Orthorhombic CdMg2S2Se from first principles

CdMg2S2Se was built from HgZn2S2Se (Imm2; itself made from ZnS by substitution) by replacing Hg by Cd, then replacing Zn by Mg.

How was it computed?
We optimised the atoms and lattice with plane-wave r2SCAN in our DFT code, keeping the symmetry. We then ran the hybrid HSE06 (VASP) on the result. For comparison we relaxed it with PBEsol (our DFT code).

Computing times, on virtual CPUs of a shared AMD EPYC server
Method | k-points | One run
r2SCAN (our DFT code) | 7×7×7 | 58 s on 1 CPU
PBEsol (our DFT code) | 7×7×7 | 43 s on 1 CPU
r2SCAN+D4 (our DFT code) | 7×7×7 | 39 s on 1 CPU
r2SCAN0 (our DFT code) | 4×4×4 | 51 s on 2 CPUs
HSE06 (VASP) | 4×4×4 | not given
One run is the wall time to compute the 6-atom cell from scratch, at fixed geometry with those k-points, plus any analysis of its bands, orbitals and charges, which differs between methods.

The formation energy's elemental references include the S8 molecule.

Where are the atoms?
data_CdMg2S2Se
_symmetry_space_group_name_H-M 'Imm2'
_symmetry_Int_Tables_number 44
_cell_length_a 4.116
_cell_length_b 12.38
_cell_length_c 5.8
_cell_angle_alpha 90
_cell_angle_beta 90
_cell_angle_gamma 90
loop_
_atom_site_label
_atom_site_fract_x
_atom_site_fract_y
_atom_site_fract_z
S1 0 0.1728 0.2582
Mg1 0 0.3263 0.9913
Se1 0 0.5 0.2336
Cd1 0 0 0.0174

What does the calculation predict?
Property | Method and value
Band gap (eV) | r2SCAN gives 2.53, HSE06 gives 2.95, PBEsol gives 1.91
Formation energy (eV/atom) | r2SCAN gives −1.335, PBEsol gives −1.110
Volume per atom (Å³) | r2SCAN gives 24.63, PBEsol gives 24.33
Mean static permittivity | r2SCAN gives 7.3, PBEsol gives 7.8
Bulk modulus (GPa) | PBEsol gives 55

In r2SCAN the gap is indirect; the valence edge is mainly Se p. r2SCAN0 typically makes a semiconductor's gap 0.7 eV too wide. The hybrid r2SCAN0 in our DFT code disagrees on the band gap, giving 3.92 eV. Local-orbital optB88-vdW in the program CP2K has no result, as it failed a test of convergence.

What is known of its stability?
At 0 K, r2SCAN finds no imaginary vibration at the zone centre.